Relaxed structures: BSi2P

In BSi2P, every P atom was replaced by As or Sb. Each began in the structure of BSi2P, and the atoms and the lattice relaxed within its symmetry.

BSi2As (I-42d), held on the lattice of BSi2P, relaxed in r2SCAN (VASP):
{"group": "I-42d", "cell": {"a": 4.962, "c": 9.856}, "sites": [["As", "4b", 0, 0, 0.5], ["B", "4a", 0, 0, 0], ["Si", "8d", 0.1866, 0.75, 0.125]]}

BSi2As (I-42d), held on the lattice of BSi2P, relaxed in PBEsol (Quantum ESPRESSO):
{"group": "I-42d", "cell": {"a": 4.954, "c": 9.838}, "sites": [["As", "4b", 0, 0, 0.5], ["B", "4a", 0, 0, 0], ["Si", "8d", 0.1843, 0.75, 0.125]]}
